Relaxed structures: Y4SiPTe2

One point defect at a time was put into Y4SiPTe2: P-on-Si antisite; Te-on-Si antisite. The perfect cell has 32 atoms. Its lattice was held, and the atoms relaxed.

A neutral P-on-Si antisite in Y4SiPTe2 (P2/m), 32-atom cell, relaxed in r2SCAN:
{"group": "C2/m", "cell": {"a": 14.489, "b": 16.728, "c": 8.552, "beta": 124.39}, "sites": [["P", "2a", 0, 0, 0], ["P", "8j", 0.2492, 0.1246, 0], ["Si", "2b", 0, 0.5, 0], ["Si", "4g", 0, 0.2496, 0], ["Te", "2c", 0, 0, 0.5], ["Te", "2d", 0, 0.5, 0.5], ["Te", "4h", 0, 0.2491, 0.5], ["Te", "8j", 0.2495, 0.1247, 0.4985], ["Y", "4i", 0.2366, 0, 0.2114], ["Y", "4i", 0.2378, 0.5, 0.2134], ["Y", "8j", 0.0116, 0.1249, 0.7862], ["Y", "8j", 0.0118, 0.375, 0.7838], ["Y", "8j", 0.238, 0.25, 0.2134]]}

A neutral P-on-Si antisite in Y4SiPTe2 (P2/m), 32-atom cell, relaxed in PBEsol:
{"group": "C2/m", "cell": {"a": 14.282, "b": 16.484, "c": 8.433, "beta": 124.39}, "sites": [["P", "2a", 0, 0, 0], ["P", "8j", 0.2493, 0.1247, 0.9999], ["Si", "2b", 0, 0.5, 0], ["Si", "4g", 0, 0.2497, 0], ["Te", "2c", 0, 0, 0.5], ["Te", "2d", 0, 0.5, 0.5], ["Te", "4h", 0, 0.2489, 0.5], ["Te", "8j", 0.2497, 0.1248, 0.4989], ["Y", "4i", 0.2369, 0, 0.2121], ["Y", "4i", 0.2388, 0.5, 0.2148], ["Y", "8j", 0.0114, 0.1244, 0.785], ["Y", "8j", 0.0116, 0.375, 0.7819], ["Y", "8j", 0.239, 0.25, 0.2148]]}

A neutral Te-on-Si antisite in Y4SiPTe2 (P2/m), 32-atom cell, relaxed in r2SCAN:
{"group": "C2/m", "cell": {"a": 14.489, "b": 16.728, "c": 8.552, "beta": 124.39}, "sites": [["P", "8j", 0.2495, 0.1249, 0.9986], ["Si", "2b", 0, 0.5, 0], ["Si", "4g", 0, 0.2502, 0], ["Te", "2a", 0, 0, 0], ["Te", "2c", 0, 0, 0.5], ["Te", "2d", 0, 0.5, 0.5], ["Te", "4h", 0, 0.2557, 0.5], ["Te", "8j", 0.2479, 0.1243, 0.4956], ["Y", "4i", 0.2368, 0.5, 0.214], ["Y", "4i", 0.248, 0.5, 0.7804], ["Y", "8j", 0.0113, 0.3763, 0.7865], ["Y", "8j", 0.0144, 0.1344, 0.7755], ["Y", "8j", 0.2371, 0.2502, 0.213]]}

A neutral Te-on-Si antisite in Y4SiPTe2 (P2/m), 32-atom cell, relaxed in PBEsol:
{"group": "C2/m", "cell": {"a": 14.282, "b": 16.484, "c": 8.433, "beta": 124.39}, "sites": [["P", "8j", 0.2499, 0.1251, 0.9988], ["Si", "2b", 0, 0.5, 0], ["Si", "4g", 0, 0.2503, 0], ["Te", "2a", 0, 0, 0], ["Te", "2c", 0, 0, 0.5], ["Te", "2d", 0, 0.5, 0.5], ["Te", "4h", 0, 0.256, 0.5], ["Te", "8j", 0.2479, 0.1242, 0.4959], ["Y", "4i", 0.2379, 0.5, 0.2152], ["Y", "4i", 0.2483, 0.5, 0.7801], ["Y", "8j", 0.0109, 0.3764, 0.7843], ["Y", "8j", 0.0143, 0.1338, 0.7745], ["Y", "8j", 0.2382, 0.2501, 0.2147]]}
